Computed properties of Cs4RbKBi2 (P-62m)

This crystal was modelled from Cs4RbKBi2 (P-6m2) by rearranging the K and Rb atoms into a pattern of space group P-62m.

Structure relaxed by HSE06 in the program VASP. Relaxed separately: r2SCAN (VASP), the machine-learned potential MACE-MPA-0 and PBEsol (GPAW).

Computing times, on virtual CPUs of a shared AMD EPYC server
Method | k-points | One run
HSE06 (VASP) | 1×1×1 | not given
PBEsol (GPAW) | 4×4×3 | 8.2 min on 8 CPUs
r2SCAN (VASP) | 4×4×3 | not given
MACE-MPA-0 | n/a | under 1 s on 1 CPU
One run is the wall time to compute the 24-atom cell from scratch, at fixed geometry with those k-points, plus any analysis of its bands, orbitals and charges, which differs between methods. Semilocal runs correct the energies, forces and stresses of HSE06 (VASP) for a coarse k-mesh, and a single run's time leaves them out.

The HSE06 k-mesh misses a band edge, which was reached by a step of 0.16 eV along the r2SCAN bands. Spin-orbit coupling is left out of the properties listed below, though the crystal holds Bi. The HSE06 k-mesh is coarse, which can put its gap about 0.1 eV off. The density of states is a broadened average over interpolated bands, and can be 20% or more from the value at the Fermi level itself.

Property | Method and value
Band gap (eV) | HSE06 gives 0.42, r2SCAN gives 0.26, PBEsol gives 0.00
Formation energy (eV/atom) | HSE06 gives −0.425, r2SCAN gives −0.511, MACE-MPA-0 gives −0.357, PBEsol gives −0.394
Volume per atom (Å³) | HSE06 gives 54.95, r2SCAN gives 54.89, MACE-MPA-0 gives 56.66, PBEsol gives 52.06
Bulk modulus (GPa) | MACE-MPA-0 gives 8
Density of states within 0.4 eV of E_F (states/eV per atom) | PBEsol gives 0.75

In HSE06 the conduction edge is mainly Bi s and Cs s.

At 0 K, MACE-MPA-0 finds a vibration that is very soft or unstable.

data_Cs4RbKBi2
_symmetry_space_group_name_H-M 'P-62m'
_symmetry_Int_Tables_number 189
_cell_length_a 11.173
_cell_length_b 11.173
_cell_length_c 12.199
_cell_angle_alpha 90
_cell_angle_beta 90
_cell_angle_gamma 120
loop_
_atom_site_label
_atom_site_fract_x
_atom_site_fract_y
_atom_site_fract_z
K1 0.3333 0.6667 0.5
Rb1 0 0 0.5
Rb2 0.3333 0.6667 0
K2 0 0 0
Cs1 0 0.6658 0.3343
Cs2 0 0.3322 0.1658
Bi1 0 0.6721 0
Bi2 0 0.3385 0.5